Relaxed structures: Al4PAs3

Biaxial strain was applied to Al4PAs3 in the (0001) plane. Positive strain is tensile. Indices refer to the conventional cell of the ordered crystal (R3m). On the cubic axes of the simpler crystal in which P and As aren't told apart, (0001) is of the type {111}. The atoms and the rest of the lattice relaxed, so that the only stress is the imposed one.

Al4PAs3 (R3m), relaxed in AM05 (Quantum ESPRESSO):
{"group": "R3m", "cell": {"a": 3.985, "c": 39.038}, "sites": [["Al", "3a", 0, 0, 0.2519], ["Al", "3a", 0, 0, 0.5006], ["Al", "3a", 0, 0, 0.7494], ["Al", "3a", 0, 0, 0.9982], ["As", "3a", 0, 0, 0.0612], ["As", "3a", 0, 0, 0.5636], ["As", "3a", 0, 0, 0.8124], ["P", "3a", 0, 0, 0.3127]]}

Al4PAs3 (R3m), relaxed in LDA (CP2K):
{"group": "R3m", "cell": {"a": 3.946, "c": 38.664}, "sites": [["Al", "3a", 0, 0, 0.0017], ["Al", "3a", 0, 0, 0.2506], ["Al", "3a", 0, 0, 0.4994], ["Al", "3a", 0, 0, 0.7483], ["As", "3a", 0, 0, 0.1875], ["As", "3a", 0, 0, 0.4365], ["As", "3a", 0, 0, 0.9387], ["P", "3a", 0, 0, 0.6874]]}

Al4PAs3 (R3m), -3% biaxial strain in the (0001) plane, relaxed in PBEsol (VASP):
{"group": "R3m", "cell": {"a": 3.858, "c": 39.665}, "sites": [["Al", "3a", 0, 0, 0.2525], ["Al", "3a", 0, 0, 0.5013], ["Al", "3a", 0, 0, 0.7501], ["Al", "3a", 0, 0, 0.9988], ["As", "3a", 0, 0, 0.0606], ["As", "3a", 0, 0, 0.563], ["As", "3a", 0, 0, 0.8118], ["P", "3a", 0, 0, 0.3121]]}

Al4PAs3 (R3m), -3% biaxial strain in the (0001) plane, relaxed in LDA (CP2K):
{"group": "R3m", "cell": {"a": 3.829, "c": 39.275}, "sites": [["Al", "3a", 0, 0, 0.2523], ["Al", "3a", 0, 0, 0.5012], ["Al", "3a", 0, 0, 0.75], ["Al", "3a", 0, 0, 0.9988], ["As", "3a", 0, 0, 0.0607], ["As", "3a", 0, 0, 0.5629], ["As", "3a", 0, 0, 0.8118], ["P", "3a", 0, 0, 0.3121]]}

Al4PAs3 (R3m), -1.5% biaxial strain in the (0001) plane, relaxed in PBEsol (VASP):
{"group": "R3m", "cell": {"a": 3.918, "c": 39.325}, "sites": [["Al", "3a", 0, 0, 0.0015], ["Al", "3a", 0, 0, 0.2503], ["Al", "3a", 0, 0, 0.4991], ["Al", "3a", 0, 0, 0.7478], ["As", "3a", 0, 0, 0.1879], ["As", "3a", 0, 0, 0.4367], ["As", "3a", 0, 0, 0.9391], ["P", "3a", 0, 0, 0.6876]]}

Al4PAs3 (R3m), -1.5% biaxial strain in the (0001) plane, relaxed in LDA (CP2K):
{"group": "R3m", "cell": {"a": 3.888, "c": 38.96}, "sites": [["Al", "3a", 0, 0, 0.252], ["Al", "3a", 0, 0, 0.5009], ["Al", "3a", 0, 0, 0.7497], ["Al", "3a", 0, 0, 0.9985], ["As", "3a", 0, 0, 0.061], ["As", "3a", 0, 0, 0.5633], ["As", "3a", 0, 0, 0.8122], ["P", "3a", 0, 0, 0.3124]]}

Al4PAs3 (R3m), +1.5% biaxial strain in the (0001) plane, relaxed in PBEsol (VASP):
{"group": "R3m", "cell": {"a": 4.037, "c": 38.687}, "sites": [["Al", "3a", 0, 0, 0.2516], ["Al", "3a", 0, 0, 0.5003], ["Al", "3a", 0, 0, 0.7491], ["Al", "3a", 0, 0, 0.9979], ["As", "3a", 0, 0, 0.0615], ["As", "3a", 0, 0, 0.5639], ["As", "3a", 0, 0, 0.8127], ["P", "3a", 0, 0, 0.3129]]}

Al4PAs3 (R3m), +1.5% biaxial strain in the (0001) plane, relaxed in LDA (CP2K):
{"group": "R3m", "cell": {"a": 4.006, "c": 38.37}, "sites": [["Al", "3a", 0, 0, 0.2514], ["Al", "3a", 0, 0, 0.5003], ["Al", "3a", 0, 0, 0.7492], ["Al", "3a", 0, 0, 0.998], ["As", "3a", 0, 0, 0.0616], ["As", "3a", 0, 0, 0.5638], ["As", "3a", 0, 0, 0.8127], ["P", "3a", 0, 0, 0.3128]]}

Al4PAs3 (R3m), +3% biaxial strain in the (0001) plane, relaxed in PBEsol (VASP):
{"group": "R3m", "cell": {"a": 4.097, "c": 38.394}, "sites": [["Al", "3a", 0, 0, 0.2513], ["Al", "3a", 0, 0, 0.5], ["Al", "3a", 0, 0, 0.7489], ["Al", "3a", 0, 0, 0.9977], ["As", "3a", 0, 0, 0.0618], ["As", "3a", 0, 0, 0.5642], ["As", "3a", 0, 0, 0.813], ["P", "3a", 0, 0, 0.3131]]}

Al4PAs3 (R3m), +3% biaxial strain in the (0001) plane, relaxed in AM05 (Quantum ESPRESSO):
{"group": "R3m", "cell": {"a": 4.104, "c": 38.458}, "sites": [["Al", "3a", 0, 0, 0.2513], ["Al", "3a", 0, 0, 0.5001], ["Al", "3a", 0, 0, 0.7489], ["Al", "3a", 0, 0, 0.9977], ["As", "3a", 0, 0, 0.0618], ["As", "3a", 0, 0, 0.5642], ["As", "3a", 0, 0, 0.813], ["P", "3a", 0, 0, 0.3131]]}

Al4PAs3 (R3m), +3% biaxial strain in the (0001) plane, relaxed in LDA (CP2K):
{"group": "R3m", "cell": {"a": 4.066, "c": 38.099}, "sites": [["Al", "3a", 0, 0, 0.2512], ["Al", "3a", 0, 0, 0.5], ["Al", "3a", 0, 0, 0.7489], ["Al", "3a", 0, 0, 0.9978], ["As", "3a", 0, 0, 0.0619], ["As", "3a", 0, 0, 0.5641], ["As", "3a", 0, 0, 0.813], ["P", "3a", 0, 0, 0.313]]}

Al4PAs3 (R3m), +3% biaxial strain in the (0001) plane, other dimensions held, relaxed in PBEsol (VASP):
{"group": "R3m", "cell": {"a": 4.097, "c": 38.986}, "sites": [["Al", "3a", 0, 0, 0.2515], ["Al", "3a", 0, 0, 0.5003], ["Al", "3a", 0, 0, 0.7491], ["Al", "3a", 0, 0, 0.9979], ["As", "3a", 0, 0, 0.0616], ["As", "3a", 0, 0, 0.564], ["As", "3a", 0, 0, 0.8128], ["P", "3a", 0, 0, 0.3129]]}

Al4PAs3 (R3m), +3% biaxial strain in the (0001) plane, other dimensions held, relaxed in LDA (CP2K):
{"group": "R3m", "cell": {"a": 4.066, "c": 38.639}, "sites": [["Al", "3a", 0, 0, 0.2514], ["Al", "3a", 0, 0, 0.5002], ["Al", "3a", 0, 0, 0.7491], ["Al", "3a", 0, 0, 0.998], ["As", "3a", 0, 0, 0.0617], ["As", "3a", 0, 0, 0.5639], ["As", "3a", 0, 0, 0.8128], ["P", "3a", 0, 0, 0.3128]]}
